Crystal record: Ir6TeS3 (R3)

Ir6TeS3 was built from Pt3Te2 (R32) by replacing Pt by Ir, then replacing 75% of the Te by S in an ordered pattern.

How was it computed?
The geometry is from r2SCAN (VASP, 450 eV cutoff) under symmetry constraints. Values from the machine-learned potential PET-OMAD-S follow a separate relaxation.

Computing times, on virtual CPUs of a shared Intel Xeon server
Method | k-points | One run
r2SCAN (VASP) | 6×6×6 | not given
r2SCAN (GPAW) | 6×6×6 | 4.5 min on 8 CPUs
OFR2 (VASP) | 6×6×6 | not given
PET-OMAD-S | n/a | under 1 s on 1 CPU
One run is the wall time to compute the 10-atom cell from scratch, at fixed geometry with those k-points, plus any analysis of its bands, orbitals and charges, which differs between methods.

A machine-learned potential finds that this structure, once disturbed, distorts and gains at least 140 meV per atom. The formation energy's elemental references include the S8 molecule. The density of states is a broadened average over interpolated bands, and can be 20% or more from the value at the Fermi level itself.

Where are the atoms?
data_Ir6TeS3
_symmetry_space_group_name_H-M 'R3'
_symmetry_Int_Tables_number 146
_cell_length_a 6.159
_cell_length_b 6.159
_cell_length_c 15.528
_cell_angle_alpha 90
_cell_angle_beta 90
_cell_angle_gamma 120
loop_
_atom_site_label
_atom_site_fract_x
_atom_site_fract_y
_atom_site_fract_z
S1 0 0 0.8794
S2 0 0 0.3745
S3 0 0 0.6304
Te1 0 0 0.1356
Ir1 0.0645 0.6323 0.1632
Ir2 0.6587 0.0657 0.3302

What is known of its stability?
At 0 K, PET-OMAD-S finds it unstable, with imaginary vibration at the zone centre (down to 34i cm⁻¹). In r2SCAN it is unstable against its elements.

What does the calculation predict?
Property | Method and value
Formation energy (eV/atom) | r2SCAN gives 0.202, PET-OMAD-S gives 0.228
Volume per atom (Å³) | r2SCAN gives 17.00, PET-OMAD-S gives 16.71
Density of states within 0.4 eV of E_F (states/eV per atom) | r2SCAN gives 0.67

It has no band gap in r2SCAN, and the states at the Fermi level are mainly Ir d.